Pt2Ni5Ga2 (C2/m)

The starting structure is a calculated one from the Alexandria database (agm003316789).

Method
Structure relaxed by r2SCAN in our DFT code. Also run on that structure: the hybrid HSE06 (our DFT code). Relaxed separately: PBEsol (our DFT code) and the machine-learned potential PET-OMat-S.

Computing times, on virtual CPUs of a shared AMD EPYC server
Method | k-points | One run
r2SCAN (our DFT code) | 9×9×6 | 1.9 min on 1 CPU
r2SCAN (VASP) | 9×9×6 | not given
PBEsol (our DFT code) | 9×9×6 | 87 s on 1 CPU
OFR2 (VASP) | 9×9×6 | not given
r2SCAN (our DFT code, second run) | 9×9×6 | 1.7 min on 1 CPU
HSE06 (our DFT code) | 9×9×6 | 2.5 min on 12 CPUs
HSE12s (our DFT code) | 9×9×6 | 2.3 min on 12 CPUs
PET-OMat-S | n/a | under 1 s on 1 CPU
One run is the wall time to compute the 9-atom cell from scratch, at fixed geometry with those k-points, plus any analysis of its bands, orbitals and charges, which differs between methods.

The properties listed below are for a state with no moment on Ni. HSE06 tends to make a metal's bands too wide and its moments too large, so a GGA is often nearer to measurement. The density of states is a broadened average over interpolated bands, and can be 20% or more from the value at the Fermi level itself.

Properties
Formation energy (eV/atom): r2SCAN gives −0.260, PBEsol gives −0.294, PET-OMat-S gives −0.282
Volume per atom (Å³): r2SCAN gives 12.25, PBEsol gives 12.13, PET-OMat-S gives 12.60
Bulk modulus (GPa): PBEsol gives 219, PET-OMat-S gives 188
Density of states at E_F (states/eV per atom): r2SCAN gives 1.08, HSE06 gives 0.58, PBEsol gives 1.14
Shear modulus (GPa): PBEsol gives 60, PET-OMat-S gives 51
Debye temperature from elasticity (K): PBEsol gives 320, PET-OMat-S gives 297
Highest phonon at Γ (cm⁻¹): PBEsol gives 254, PET-OMat-S gives 242

It has no band gap in r2SCAN, and the states at the Fermi level are mainly Ni d. It has none in HSE06 or HSE12s either.

Stability
At 0 K, PBEsol finds no imaginary vibration at the zone centre.

Structure
data_Pt2Ni5Ga2
_symmetry_space_group_name_H-M 'C2/m'
_symmetry_Int_Tables_number 12
_cell_length_a 11.114
_cell_length_b 3.581
_cell_length_c 5.842
_cell_angle_alpha 90
_cell_angle_beta 108.52
_cell_angle_gamma 90
loop_
_atom_site_label
_atom_site_fract_x
_atom_site_fract_y
_atom_site_fract_z
Ni1 0 0 0
Ni2 0.2235 0 0.3203
Ni3 0.6665 0 0.0013
Ga1 0.124 0 0.6896
Pt1 0.5603 0 0.3303